Relaxed structures: W5Si3

In W5Si3, one W atom in 20 (6-fold site) was replaced by Cd, In or Re. All runs used one cell of 32 atoms, in which the atoms and the lattice relaxed.

W5Si3 (C2/c), relaxed in r2SCAN:
{"group": "C2/c", "cell": {"a": 10.811, "b": 9.616, "c": 4.943, "beta": 117.19}, "sites": [["Si", "4e", 0, 0.0001, 0.25], ["Si", "8f", 0.1678, 0.3322, 0.6671], ["W", "4e", 0, 0.4998, 0.75], ["W", "8f", 0.0755, 0.2237, 0.0754], ["W", "8f", 0.2236, 0.0755, 0.7237]]}

W5Si3 (C2/c), relaxed in PBEsol:
{"group": "C2/c", "cell": {"a": 10.787, "b": 9.594, "c": 4.932, "beta": 117.2}, "sites": [["Si", "4e", 0, 0.0001, 0.25], ["Si", "8f", 0.1682, 0.3319, 0.6677], ["W", "4e", 0, 0.4998, 0.75], ["W", "8f", 0.0751, 0.2242, 0.0751], ["W", "8f", 0.2241, 0.0751, 0.724]]}

W5Si3 (C2/c), relaxed in HSE06:
{"group": "C2/c", "cell": {"a": 10.79, "b": 9.597, "c": 4.935, "beta": 117.19}, "sites": [["Si", "4e", 0, 0.0002, 0.25], ["Si", "8f", 0.1677, 0.3323, 0.6668], ["W", "4e", 0, 0.4997, 0.75], ["W", "8f", 0.0757, 0.2239, 0.0756], ["W", "8f", 0.2238, 0.0757, 0.7241]]}

W5Si3 (C2/c), relaxed in HISS:
{"group": "C2/c", "cell": {"a": 10.748, "b": 9.561, "c": 4.916, "beta": 117.17}, "sites": [["Si", "4e", 0, 0.0002, 0.25], ["Si", "8f", 0.1676, 0.3324, 0.6663], ["W", "4e", 0, 0.4996, 0.75], ["W", "8f", 0.0758, 0.2234, 0.0758], ["W", "8f", 0.2234, 0.0758, 0.7238]]}

Cd substituting for W (6-fold site) in W5Si3 (C2/c), 1 in 20, relaxed in r2SCAN:
32
Lattice="4.8143 -4.8137 -2.4853 -4.8143 -4.8137 2.4853 -0.0044 0 -9.9498" pbc="T T T"
Si 1.621 -6.438 -9.954
W 2.664 -4.095 -9.979
W 0.722 -2.158 -9.976
W -0.007 -4.828 -8.752
Si 1.634 -3.178 -7.551
W 0.704 -7.465 -7.464
Si -1.631 -6.442 -7.478
W -2.658 -4.097 -7.474
W -0.713 -2.143 -7.476
W 2.667 -5.52 -7.448
Si -0.003 -9.618 -6.219
Si -4.812 -4.81 -6.232
Cd -0.003 -4.763 -6.219
Si 4.806 -4.81 -6.205
W -0.71 -7.465 -4.973
Si 1.625 -6.442 -4.959
W -2.673 -5.52 -4.989
W 2.652 -4.097 -4.964
W 0.707 -2.143 -4.961
Si -1.639 -3.178 -4.887
W 0.002 -4.828 -3.685
W 0.731 -7.479 -2.454
Si -1.626 -6.438 -2.483
W 2.661 -5.555 -2.47
W -2.67 -4.095 -2.458
Si 1.617 -3.204 -2.471
W -0.727 -2.158 -2.461
W -0.001 -4.823 -1.244
Si -0.001 -0.008 -1.244
W -0.732 -7.479 -0.033
W -2.662 -5.555 -0.017
Si -1.618 -3.204 -0.017

Cd substituting for W (6-fold site) in W5Si3 (C2/c), 1 in 20, relaxed in PBEsol:
32
Lattice="4.8028 -4.8021 -2.4809 -4.8028 -4.8021 2.4809 -0.0023 0 -9.9279" pbc="T T T"
W 2.656 -4.088 -9.957
W 0.72 -2.157 -9.954
Si 1.623 -6.426 -9.928
W -0.003 -4.816 -8.732
Si -1.626 -6.427 -7.466
W -2.646 -4.09 -7.459
Si 1.633 -3.169 -7.534
W -0.707 -2.141 -7.462
W 0.703 -7.446 -7.45
W 2.66 -5.505 -7.435
Si -0.001 -9.596 -6.205
Si -4.798 -4.798 -6.218
Cd -0.001 -4.752 -6.205
Si 4.796 -4.798 -6.192
W -0.705 -7.446 -4.96
W -2.662 -5.505 -4.975
W 2.643 -4.09 -4.951
Si 1.623 -6.427 -4.944
Si -1.636 -3.169 -4.876
W 0.704 -2.141 -4.948
W 0 -4.816 -3.678
Si -1.626 -6.426 -2.482
W 2.65 -5.538 -2.465
W -2.658 -4.088 -2.453
Si 1.617 -3.193 -2.471
W -0.723 -2.157 -2.456
W 0.725 -7.455 -2.45
W 0 -4.811 -1.241
Si 0 -0.008 -1.241
W -0.726 -7.455 -0.032
W -2.65 -5.538 -0.017
Si -1.617 -3.193 -0.011

Cd substituting for W (6-fold site) in W5Si3 (C2/c), 1 in 20, relaxed in HSE06:
32
Lattice="4.8042 -4.8034 -2.4808 -4.8042 -4.8034 2.4808 -0.007 0 -9.9367" pbc="T T T"
W 2.656 -4.086 -9.965
W 0.722 -2.159 -9.964
Si 1.615 -6.423 -9.94
W -0.013 -4.819 -8.74
W 0.699 -7.442 -7.46
Si -1.63 -6.429 -7.458
W -2.647 -4.088 -7.467
Si 1.63 -3.172 -7.536
W -0.711 -2.141 -7.471
W 2.657 -5.507 -7.439
Si -0.004 -9.595 -6.21
Si -4.802 -4.801 -6.227
Cd -0.004 -4.75 -6.21
Si 4.793 -4.801 -6.193
W -0.708 -7.442 -4.961
Si 1.621 -6.429 -4.963
W -2.666 -5.507 -4.982
W 2.639 -4.088 -4.954
W 0.702 -2.141 -4.95
Si -1.639 -3.172 -4.885
W 0.004 -4.819 -3.681
Si -1.624 -6.423 -2.481
W 2.651 -5.544 -2.465
W -2.665 -4.086 -2.455
Si 1.612 -3.196 -2.465
W -0.731 -2.159 -2.457
W 0.732 -7.462 -2.446
W -0.001 -4.814 -1.242
Si -0.001 -0.012 -1.242
W -0.734 -7.462 -0.038
W -2.653 -5.544 -0.019
Si -1.614 -3.196 -0.019

Cd substituting for W (6-fold site) in W5Si3 (C2/c), 1 in 20, relaxed in HISS:
32
Lattice="4.7882 -4.7877 -2.4701 -4.7882 -4.7877 2.4701 -0.0076 0 -9.8951" pbc="T T T"
Si 1.606 -6.4 -9.906
W 2.651 -4.07 -9.922
W 0.72 -2.148 -9.92
W -0.015 -4.804 -8.701
Si 1.624 -3.162 -7.499
W 0.696 -7.42 -7.429
Si -1.624 -6.407 -7.419
W 2.651 -5.49 -7.408
W -2.642 -4.074 -7.434
W -0.711 -2.132 -7.438
Si -0.005 -9.563 -6.184
Si -4.787 -4.785 -6.202
Si 4.778 -4.785 -6.167
Cd -0.005 -4.734 -6.184
Si 1.615 -6.407 -4.95
W -2.66 -5.49 -4.961
W -0.706 -7.42 -4.94
W 2.633 -4.074 -4.935
Si -1.633 -3.162 -4.87
W 0.701 -2.132 -4.931
W 0.005 -4.804 -3.668
Si -1.616 -6.4 -2.462
W 2.646 -5.528 -2.455
W 0.733 -7.441 -2.434
W -2.66 -4.07 -2.446
Si 1.604 -3.188 -2.445
W -0.73 -2.148 -2.448
W -0.001 -4.798 -1.237
Si -0.001 -0.013 -1.237
W -0.735 -7.441 -0.04
W -2.648 -5.528 -0.018
Si -1.606 -3.188 -0.029

In substituting for W (6-fold site) in W5Si3 (C2/c), 1 in 20, relaxed in r2SCAN:
32
Lattice="4.8159 -4.8169 -2.4889 -4.8159 -4.8169 2.4889 -0.0058 0 -9.9666" pbc="T T T"
Si 1.626 -6.453 -9.954
W 2.661 -4.112 -10.003
W 0.71 -2.16 -9.999
W -0.005 -4.841 -8.762
Si 0.001 -9.625 -8.733
Si 1.655 -3.155 -7.634
W 0.689 -7.472 -7.461
Si -1.647 -6.463 -7.519
W -2.662 -4.113 -7.487
W -0.704 -2.135 -7.49
W 2.67 -5.504 -7.444
Si -0.004 -9.629 -6.229
In -0.004 -4.734 -6.229
W -0.696 -7.472 -4.997
W -2.677 -5.504 -5.014
W 2.655 -4.113 -4.971
W 0.696 -2.135 -4.968
Si 1.64 -6.463 -4.939
Si -1.663 -3.155 -4.824
Si -0.008 -9.625 -3.725
W -0.002 -4.841 -3.696
W 0.728 -7.484 -2.456
Si -1.633 -6.453 -2.504
W 2.661 -5.56 -2.472
W -2.668 -4.112 -2.455
Si 1.62 -3.21 -2.495
W -0.717 -2.16 -2.459
W -0.001 -4.829 -1.246
Si -0.001 -0.006 -1.246
W -0.729 -7.484 -0.036
W -2.662 -5.56 -0.02
Si -1.621 -3.21 0.003

In substituting for W (6-fold site) in W5Si3 (C2/c), 1 in 20, relaxed in PBEsol:
32
Lattice="4.8042 -4.8056 -2.4849 -4.8042 -4.8056 2.4849 -0.0043 0 -9.948" pbc="T T T"
W 2.652 -4.106 -9.986
W 0.708 -2.161 -9.982
Si 1.628 -6.442 -9.928
Si 0.003 -9.602 -8.718
W -0.004 -4.832 -8.745
Si 1.655 -3.144 -7.63
W 0.688 -7.453 -7.45
Si -1.643 -6.449 -7.504
W -2.651 -4.106 -7.477
W -0.697 -2.132 -7.482
W 2.661 -5.489 -7.434
Si -0.003 -9.608 -6.217
In -0.003 -4.713 -6.217
W -0.693 -7.453 -4.985
W -2.666 -5.489 -5.001
W 2.645 -4.106 -4.958
W 0.692 -2.132 -4.953
Si 1.637 -6.449 -4.931
Si -1.661 -3.144 -4.805
Si -0.008 -9.602 -3.717
W -0.001 -4.832 -3.69
W 0.722 -7.461 -2.452
Si -1.633 -6.442 -2.507
W 2.65 -5.545 -2.469
Si 1.619 -3.201 -2.494
W -0.713 -2.161 -2.453
W -2.657 -4.106 -2.449
W -0.001 -4.819 -1.243
Si -0.001 -0.006 -1.243
W -0.723 -7.461 -0.035
W -2.651 -5.545 -0.018
Si -1.62 -3.201 0.007

In substituting for W (6-fold site) in W5Si3 (C2/c), 1 in 20, relaxed in HSE06:
32
Lattice="4.806 -4.8064 -2.4839 -4.806 -4.8064 2.4839 -0.0081 0 -9.9511" pbc="T T T"
W 2.652 -4.102 -9.991
W 0.71 -2.161 -9.987
Si 1.622 -6.44 -9.932
W -0.01 -4.835 -8.748
Si 1.654 -3.145 -7.627
Si -1.646 -6.45 -7.501
W -2.653 -4.107 -7.476
W -0.699 -2.13 -7.478
W 0.682 -7.449 -7.449
W 2.662 -5.487 -7.427
Si -0.005 -9.606 -6.219
Si -4.804 -4.797 -6.237
Si 4.794 -4.797 -6.202
In -0.005 -4.713 -6.219
W -0.692 -7.449 -4.99
W -2.672 -5.487 -5.012
W 2.643 -4.107 -4.963
W 0.689 -2.13 -4.961
Si 1.636 -6.45 -4.938
Si -1.664 -3.145 -4.812
W -0.001 -4.835 -3.691
Si -1.632 -6.44 -2.506
W 2.652 -5.552 -2.464
Si 1.614 -3.204 -2.497
W -0.72 -2.161 -2.452
W 0.73 -7.468 -2.445
W -2.662 -4.102 -2.448
W -0.001 -4.821 -1.244
Si -0.001 -0.011 -1.244
W -0.732 -7.468 -0.043
W -2.654 -5.552 -0.024
Si -1.616 -3.204 0.009

In substituting for W (6-fold site) in W5Si3 (C2/c), 1 in 20, relaxed in HISS:
32
Lattice="4.7904 -4.7907 -2.4712 -4.7904 -4.7907 2.4712 -0.0076 0 -9.8993" pbc="T T T"
Si 1.615 -6.415 -9.887
W 2.646 -4.084 -9.937
W 0.709 -2.151 -9.932
Si 0 -9.573 -8.675
W -0.011 -4.817 -8.7
Si 1.647 -3.137 -7.566
Si -1.64 -6.427 -7.452
W 0.68 -7.428 -7.41
W 2.657 -5.471 -7.387
W -2.649 -4.091 -7.433
W -0.7 -2.121 -7.432
Si -0.005 -9.571 -6.187
In -0.005 -4.706 -6.187
W -0.689 -7.428 -4.964
W -2.666 -5.471 -4.987
Si 1.63 -6.427 -4.922
W 2.64 -4.091 -4.941
W 0.69 -2.121 -4.942
Si -1.657 -3.137 -4.808
Si -0.01 -9.573 -3.699
W 0.001 -4.817 -3.675
Si -1.624 -6.415 -2.487
W 2.647 -5.536 -2.451
Si 1.606 -3.195 -2.473
W 0.733 -7.446 -2.43
W -2.656 -4.084 -2.437
W -0.718 -2.151 -2.442
W -0.001 -4.807 -1.237
Si -0.001 -0.012 -1.237
W -0.734 -7.446 -0.045
W -2.649 -5.536 -0.023
Si -1.608 -3.195 -0.002

Re substituting for W (6-fold site) in W5Si3 (C2/c), 1 in 20, relaxed in r2SCAN:
32
Lattice="4.8033 -4.804 -2.4689 -4.8033 -4.804 2.4689 -0.001 0 -9.8775" pbc="T T T"
Si 4.799 -4.805 -11.111
Si 1.612 -6.416 -9.89
W 2.651 -4.073 -9.872
W 0.726 -2.151 -9.873
W 0 -4.802 -8.64
W 0.727 -7.461 -7.413
Si -1.602 -6.407 -7.379
W 2.656 -5.532 -7.412
W -2.661 -4.08 -7.41
Si 1.602 -3.2 -7.376
W -0.728 -2.146 -7.41
Si -0.001 -9.606 -6.173
Re -0.001 -4.806 -6.173
Si 1.601 -6.407 -4.968
Si -1.604 -3.2 -4.971
W -0.729 -7.461 -4.934
W -2.657 -5.532 -4.935
W 2.659 -4.08 -4.937
W 0.727 -2.146 -4.937
W -0.002 -4.802 -3.707
W 0.726 -7.459 -2.473
Si -1.613 -6.416 -2.457
W 2.654 -5.531 -2.473
W -2.652 -4.073 -2.475
Si 1.611 -3.194 -2.459
W -0.727 -2.151 -2.474
Si -4.8 -4.805 -1.236
W 0 -4.806 -1.235
Si 0 -0.001 -1.235
W -0.726 -7.459 0.004
W -2.655 -5.531 0.004
Si -1.611 -3.194 -0.01

Re substituting for W (6-fold site) in W5Si3 (C2/c), 1 in 20, relaxed in PBEsol:
32
Lattice="4.7919 -4.7924 -2.463 -4.7919 -4.7924 2.463 -0.002 0 -9.8557" pbc="T T T"
Si 4.787 -4.793 -11.086
Si 1.611 -6.404 -9.863
W 2.639 -4.069 -9.851
W 0.719 -2.151 -9.852
W -0.003 -4.792 -8.622
W 0.72 -7.437 -7.396
Si -1.604 -6.396 -7.362
W 2.644 -5.515 -7.394
W -2.65 -4.074 -7.394
Si 1.603 -3.189 -7.366
W -0.723 -2.146 -7.392
Si -0.001 -9.583 -6.16
Re -0.001 -4.79 -6.16
Si 1.602 -6.396 -4.958
Si -1.605 -3.189 -4.954
W -0.722 -7.437 -4.924
W -2.646 -5.515 -4.926
W 2.647 -4.074 -4.926
W 0.72 -2.146 -4.927
W 0.001 -4.792 -3.698
W 0.719 -7.436 -2.466
Si -1.613 -6.404 -2.456
W 2.643 -5.513 -2.466
W -2.641 -4.069 -2.469
Si 1.611 -3.181 -2.454
W -0.721 -2.151 -2.467
Si -4.79 -4.793 -1.234
W 0 -4.795 -1.232
Si 0 -0.001 -1.232
W -0.72 -7.436 0.002
W -2.644 -5.513 0.002
Si -1.612 -3.181 -0.01

Re substituting for W (6-fold site) in W5Si3 (C2/c), 1 in 20, relaxed in HSE06:
32
Lattice="4.7925 -4.7941 -2.4653 -4.7925 -4.7941 2.4653 -0.0013 0 -9.8637" pbc="T T T"
Si 4.786 -4.795 -11.095
Si 1.609 -6.403 -9.88
W 2.64 -4.06 -9.857
W 0.725 -2.15 -9.856
W 0 -4.791 -8.626
W 0.726 -7.444 -7.404
Si -1.596 -6.391 -7.361
W 2.647 -5.52 -7.405
W -2.655 -4.073 -7.402
Si 1.598 -3.193 -7.359
W -0.728 -2.142 -7.403
Si -0.001 -9.586 -6.165
Re -0.001 -4.793 -6.165
Si 1.594 -6.391 -4.968
Si -1.6 -3.193 -4.97
W -0.728 -7.444 -4.925
W -2.649 -5.52 -4.924
W 2.653 -4.073 -4.928
W 0.727 -2.142 -4.926
W -0.001 -4.791 -3.704
W 0.726 -7.441 -2.471
W 2.647 -5.524 -2.473
W -2.642 -4.06 -2.473
Si 1.606 -3.19 -2.451
W -0.727 -2.15 -2.474
Si -1.61 -6.403 -2.45
Si -4.788 -4.795 -1.235
W 0 -4.8 -1.233
Si 0 -0.001 -1.233
W -0.726 -7.441 0.005
W -2.647 -5.524 0.007
Si -1.606 -3.19 -0.015

Re substituting for W (6-fold site) in W5Si3 (C2/c), 1 in 20, relaxed in HISS:
32
Lattice="4.7745 -4.7765 -2.4548 -4.7745 -4.7765 2.4548 -0.0028 0 -9.8246" pbc="T T T"
Si 4.766 -4.776 -11.049
Si 1.601 -6.378 -9.843
W 2.632 -4.041 -9.816
W 0.724 -2.139 -9.814
W -0.003 -4.775 -8.59
W 0.726 -7.42 -7.375
W 2.641 -5.502 -7.377
W -2.651 -4.058 -7.375
W -0.729 -2.129 -7.378
Si -1.588 -6.366 -7.327
Si 1.589 -3.182 -7.329
Si -0.002 -9.551 -6.14
Re -0.002 -4.77 -6.14
Si 1.585 -6.366 -4.953
Si -1.593 -3.182 -4.951
W -0.729 -7.42 -4.905
W -2.644 -5.502 -4.903
W 2.647 -4.058 -4.906
W 0.726 -2.129 -4.903
W -0.001 -4.775 -3.69
W 0.724 -7.419 -2.462
W 2.64 -5.506 -2.463
W -2.636 -4.041 -2.465
W -0.727 -2.139 -2.466
Si -1.605 -6.378 -2.438
Si 1.599 -3.18 -2.44
Si -4.77 -4.776 -1.231
W 0 -4.784 -1.228
Si 0 -0.002 -1.228
W -0.725 -7.419 0.006
W -2.641 -5.506 0.007
Si -1.599 -3.18 -0.017
